Relaxed structures: Sr2HfRuO6

A uniaxial stress strained Sr2HfRuO6 along [100]. Positive strain is tensile. The atoms and the rest of the lattice relaxed, so that the only stress is the imposed one.

Sr2HfRuO6 (I4/m), spin-polarized, relaxed in PBEsol (VASP):
{"group": "I4/m", "cell": {"a": 5.616, "c": 8.038}, "sites": [["Hf", "2a", 0, 0, 0], ["O", "4e", 0, 0, 0.2542], ["O", "8h", 0.2071, 0.2838, 0.5], ["Ru", "2b", 0, 0, 0.5], ["Sr", "4d", 0, 0.5, 0.25]]}

Sr2HfRuO6 (I4/m), spin-polarized, relaxed in RPBE (SIESTA):
{"group": "I4/m", "cell": {"a": 5.736, "c": 8.196}, "sites": [["Hf", "2a", 0, 0, 0], ["O", "4e", 0, 0, 0.2539], ["O", "8h", 0.2093, 0.2823, 0.5], ["Ru", "2b", 0, 0, 0.5], ["Sr", "4d", 0, 0.5, 0.25]]}

Sr2HfRuO6 (I4/m), +0.8% uniaxial strain along [100], spin-polarized, relaxed in PBEsol (VASP):
{"group": "C2/m", "cell": {"a": 7.96, "b": 8.028, "c": 5.597, "beta": 134.67}, "sites": [["Hf", "2a", 0, 0, 0], ["O", "4g", 0, 0.2543, 0], ["O", "4i", 0.2086, 0.5, 0.4916], ["O", "4i", 0.2177, 0, 0.9256], ["Ru", "2b", 0, 0.5, 0], ["Sr", "4h", 0, 0.2507, 0.5]]}

Sr2HfRuO6 (I4/m), +0.8% uniaxial strain along [100], spin-polarized, relaxed in RPBE (SIESTA):
{"group": "C2/m", "cell": {"a": 8.133, "b": 8.184, "c": 5.72, "beta": 134.69}, "sites": [["Hf", "2a", 0, 0, 0], ["O", "4g", 0, 0.2539, 0], ["O", "4i", 0.2107, 0.5, 0.4922], ["O", "4i", 0.219, 0, 0.9291], ["Ru", "2b", 0, 0.5, 0], ["Sr", "4h", 0, 0.2508, 0.5]]}

Sr2HfRuO6 (I4/m), +1.6% uniaxial strain along [100], spin-polarized, relaxed in PBEsol (VASP):
{"group": "C2/m", "cell": {"a": 7.979, "b": 8.018, "c": 5.579, "beta": 134.35}, "sites": [["Hf", "2a", 0, 0, 0], ["O", "4g", 0, 0.2543, 0], ["O", "4i", 0.2101, 0.5, 0.4922], ["O", "4i", 0.2191, 0, 0.9278], ["Ru", "2b", 0, 0.5, 0], ["Sr", "4h", 0, 0.2515, 0.5]]}

Sr2HfRuO6 (I4/m), +1.6% uniaxial strain along [100], spin-polarized, relaxed in RPBE (SIESTA):
{"group": "C2/m", "cell": {"a": 8.154, "b": 8.173, "c": 5.703, "beta": 134.38}, "sites": [["Hf", "2a", 0, 0, 0], ["O", "4g", 0, 0.2539, 0], ["O", "4i", 0.2121, 0.5, 0.4928], ["O", "4i", 0.2203, 0, 0.9313], ["Ru", "2b", 0, 0.5, 0], ["Sr", "4h", 0, 0.2516, 0.5]]}

Sr2HfRuO6 (I4/m), +2.4% uniaxial strain along [100], spin-polarized, relaxed in PBEsol (VASP):
{"group": "C2/m", "cell": {"a": 7.998, "b": 8.008, "c": 5.561, "beta": 134.03}, "sites": [["Hf", "2a", 0, 0, 0], ["O", "4g", 0, 0.2543, 0], ["O", "4i", 0.2116, 0.5, 0.4928], ["O", "4i", 0.2206, 0, 0.9301], ["Ru", "2b", 0, 0.5, 0], ["Sr", "4h", 0, 0.2523, 0.5]]}

Sr2HfRuO6 (I4/m), +2.4% uniaxial strain along [100], spin-polarized, relaxed in SCAN (VASP) (doubtful):
{"group": "C2/m", "cell": {"a": 8.031, "b": 7.998, "c": 5.586, "beta": 134.07}, "sites": [["Hf", "2a", 0, 0, 0], ["O", "4g", 0, 0.2538, 0], ["O", "4i", 0.2218, 0.5, 0.9496], ["O", "4i", 0.2288, 0, 0.5085], ["Ru", "2b", 0, 0.5, 0], ["Sr", "4h", 0, 0.2525, 0.5]]}

Sr2HfRuO6 (I4/m), +2.4% uniaxial strain along [100], spin-polarized, relaxed in RPBE (SIESTA):
{"group": "C2/m", "cell": {"a": 8.175, "b": 8.162, "c": 5.688, "beta": 134.07}, "sites": [["Hf", "2a", 0, 0, 0], ["O", "4g", 0, 0.2539, 0], ["O", "4i", 0.2134, 0.5, 0.4934], ["O", "4i", 0.2216, 0, 0.9334], ["Ru", "2b", 0, 0.5, 0], ["Sr", "4h", 0, 0.2524, 0.5]]}

Sr2HfRuO6 (I4/m), +2.4% uniaxial strain along [100], other dimensions held, spin-polarized, relaxed in PBEsol (VASP):
{"group": "C2/m", "cell": {"a": 8.038, "b": 8.038, "c": 5.616, "beta": 134.32}, "sites": [["Hf", "2a", 0, 0, 0], ["O", "4g", 0, 0.2542, 0], ["O", "4i", 0.2129, 0.5, 0.4923], ["O", "4i", 0.2219, 0, 0.9335], ["Ru", "2b", 0, 0.5, 0], ["Sr", "4h", 0, 0.2518, 0.5]]}

Sr2HfRuO6 (I4/m), +2.4% uniaxial strain along [100], other dimensions held, spin-polarized, relaxed in RPBE (SIESTA):
{"group": "C2/m", "cell": {"a": 8.21, "b": 8.196, "c": 5.736, "beta": 134.32}, "sites": [["Hf", "2a", 0, 0, 0], ["O", "4g", 0, 0.2539, 0], ["O", "4i", 0.2141, 0.5, 0.493], ["O", "4i", 0.2223, 0, 0.9353], ["Ru", "2b", 0, 0.5, 0], ["Sr", "4h", 0, 0.2519, 0.5]]}
